Relaxed structures: Au5Sn

In Au5Sn, every Au atom was replaced by In or Sb. Each began in the structure of Au5Sn, and the atoms and the lattice relaxed within its symmetry.

Sb5Sn (R32), held on the lattice of Au5Sn, relaxed in PBEsol (VASP):
{"group": "R32", "cell": {"a": 5.079, "c": 14.392}, "sites": [["Sb", "6c", 0, 0, 0.3329], ["Sb", "9e", 0, 0.6666, 0.5], ["Sn", "3a", 0, 0, 0]]}
